Computed properties of Pd2Co2Ni2Ge3 (Amm2)

This crystal was built from Pd2Pt2Ni2Ge3 (Amm2; itself made from Pt2Ge by substitution) by replacing Pt by Co.

How was it computed?
VASP relaxed the cell in r2SCAN, with PBE PAW potentials (Co, Ni, Ge_d, Pd), a 500 eV cutoff, Gaussian smearing of 0.1 eV. A copy was also relaxed with PBEsol (VASP) and the machine-learned potential PET-OMat-S.

Computing times, on virtual CPUs of a shared AMD EPYC server
Method | k-points | One run
r2SCAN (VASP) | 9×6×6 | not given
PBEsol (VASP) | 9×6×6 | not given
PET-OMat-S | n/a | under 1 s on 1 CPU
PBEsol+DMFT (w2dynamics) | 10×6×6 | 16 min on 16 CPUs
One run is the wall time to compute the 9-atom cell from scratch, at fixed geometry with those k-points, plus any analysis of its bands, orbitals and charges, which differs between methods. DMFT's k-points and times are for primitive cells, which can have fewer atoms, and one run covers its bands and all the iterations of its loop.

r2SCAN tends to overstate a metal's moments. The spins were started parallel, and another order may lie lower.

Where are the atoms?
The crystal is orthorhombic (Amm2). Its primitive cell in POSCAR format:
Pd2Co2Ni2Ge3
1.0
3.599 0 0
0 5.3665 3.0691
0 -5.3665 3.0691
Ni Ge Pd Co
2 3 2 2
Direct
0 0.0038 0.2501
0 0.2501 0.0038
0 0.3248 0.6629
0 0.6629 0.3248
0.5 0.0124 0.0124
0.5 0.5865 0.9843
0.5 0.9843 0.5865
0.5 0.4336 0.4336
0 0.7415 0.7415

What does the calculation predict?
Formation energy (eV/atom): r2SCAN gives −0.251, PBEsol gives −0.318, PET-OMat-S gives −0.282
Spin moment per atom (μB): r2SCAN gives 0.31, PBEsol gives 0.04
Volume per atom (Å³): r2SCAN gives 13.17, PBEsol gives 12.67, PET-OMat-S gives 13.20
Bulk modulus (GPa): PET-OMat-S gives 166

It has no band gap in r2SCAN, and the states at the Fermi level are mainly Co d and Ni d. Dynamical mean-field theory (PBEsol+DMFT in w2dynamics; U = 7.3 eV and J = 0.88 eV on Co d; U = 8.5 eV and J = 0.93 eV on Ni d; U = 5.1 eV and J = 0.7 eV on Pd d) describes the paramagnet at 600 K. Such results depend on U and J. The paramagnet is a metal whose quasiparticles are damped, so its mass enhancement is rough. It has a mass enhancement of 2.3 and unscreened d moments of up to 1.0 μB.

What is known of its stability?
At 0 K, PET-OMat-S finds no imaginary vibration in a supercell of 72 atoms.